Relaxed structures: CoPd2Ni9

The Co and Pd atoms of CoPd2Ni9 were arranged in different patterns on the sites that they share. All patterns used one cell of 24 atoms with 6 of these sites, and the atoms and the lattice relaxed.

CoPd2Ni9 (P4/mmm), spin-polarized, relaxed in r2SCAN (VASP):
{"group": "P4/mmm", "cell": {"a": 3.593, "c": 10.59}, "sites": [["Co", "1a", 0, 0, 0], ["Ni", "1c", 0.5, 0.5, 0], ["Ni", "2e", 0, 0.5, 0.5], ["Ni", "2h", 0.5, 0.5, 0.3283], ["Ni", "4i", 0, 0.5, 0.1557], ["Pd", "2g", 0, 0, 0.3296]]}

CoPd2Ni9 (I4/mmm), I4/mmm order with 67% unlike pairs, spin-polarized, relaxed in PBEsol (VASP):
{"group": "I4/mmm", "cell": {"a": 5.019, "c": 21.262}, "sites": [["Co", "4e", 0, 0, 0.3331], ["Ni", "4c", 0, 0.5, 0], ["Ni", "8f", 0.25, 0.25, 0.25], ["Ni", "8g", 0, 0.5, 0.1679], ["Ni", "16m", 0.2452, 0.2452, 0.4142], ["Pd", "2a", 0, 0, 0], ["Pd", "2b", 0, 0, 0.5], ["Pd", "4e", 0, 0, 0.167]]}

CoPd2Ni9 (I4/mmm), I4/mmm order with 56% unlike pairs, spin-polarized, relaxed in r2SCAN (VASP):
{"group": "I4/mmm", "cell": {"a": 5.073, "c": 21.305}, "sites": [["Co", "4e", 0, 0, 0.0822], ["Ni", "4d", 0, 0.5, 0.25], ["Ni", "8g", 0, 0.5, 0.0816], ["Ni", "8h", 0.2412, 0.2412, 0], ["Ni", "16m", 0.2455, 0.2455, 0.1642], ["Pd", "4e", 0, 0, 0.2497], ["Pd", "4e", 0, 0, 0.4172]]}

CoPd2Ni9 (I4/mmm), I4/mmm order with 56% unlike pairs, spin-polarized, relaxed in PBEsol (VASP):
{"group": "I4/mmm", "cell": {"a": 5.029, "c": 21.158}, "sites": [["Co", "4e", 0, 0, 0.083], ["Ni", "4d", 0, 0.5, 0.25], ["Ni", "8g", 0, 0.5, 0.0821], ["Ni", "8h", 0.2398, 0.2398, 0], ["Ni", "16m", 0.2451, 0.2451, 0.1641], ["Pd", "4e", 0, 0, 0.2512], ["Pd", "4e", 0, 0, 0.4184]]}
